Orthorhombic CsRbCaClI3 from first principles

This crystal was modelled from Cs2CaClI3 (Immm) by replacing 50% of the Cs by Rb in an ordered pattern.

The geometry is from r2SCAN (our DFT code, 500 eV cutoff) under symmetry constraints. Values from PBEsol (our DFT code) and the machine-learned potential MACE-MPA-0 follow a separate relaxation.

Computing times, on virtual CPUs of a shared AMD EPYC server
Method | k-points | One run
r2SCAN (our DFT code) | 5×5×5 | 1.9 min on 1 CPU
PBEsol (our DFT code) | 5×5×5 | 72 s on 1 CPU
r2SCAN-L (VASP) | 5×5×5 | not given
MS2 (GPAW) | 5×5×5 | not given
HSE06 (VASP) | 3×3×3 | not given
DD-r2SCANH (VASP) | 3×3×3 | not given
MACE-MPA-0 | n/a | under 1 s on 1 CPU
One run is the wall time to compute the 7-atom cell from scratch, at fixed geometry with those k-points, plus any analysis of its bands, orbitals and charges, which differs between methods. One run of DD-r2SCANH (VASP) leaves out the run for its permittivity.

Spin-orbit coupling is left out of the properties listed below, though the crystal holds I. The formation energy's elemental references include the I2 molecule.

The crystal is orthorhombic (Imm2). Its primitive cell in fractional coordinates:
a, b, c = 5.355, 6.115, 10.487 Å; α, β, γ = 106.95°, 104.79°, 90°
Cl 0.4958 0.9958 0.9917
Ca 0.999 0.999 0.998
I 0.0057 0.5057 0.0114
I 0.8351 0.8351 0.6703
I 0.1618 0.1618 0.3236
Rb 0.6437 0.6437 0.2874
Cs 0.3588 0.3588 0.7177

Cs has 7 I at 3.81 to 4.09 Å; Rb has 7 I at 3.70 to 4.08 Å; Ca has 2 Cl at 2.68 and 4 I at 3.06 to 3.17 Å.

Property | r2SCAN | PBEsol | MACE-MPA-0
Band gap (eV) | 4.64 | 3.97 | n/a
Formation energy (eV/atom) | −2.093 | −1.880 | −1.869
Volume per atom (Å³) | 45.22 | 43.29 | 46.51
Harmonic-mean electron mass (m_e) | 0.361 | 0.335 | n/a
Long-wavelength refractive index | 1.69 | 1.77 | n/a

In r2SCAN the valence edge is mainly I p; the conduction edge is mainly Rb s and Cs s. The hybrid DD-r2SCANH in the program VASP disagrees on the band gap, giving 6.55 eV.

At 0 K, r2SCAN finds a vibration that is very soft or unstable.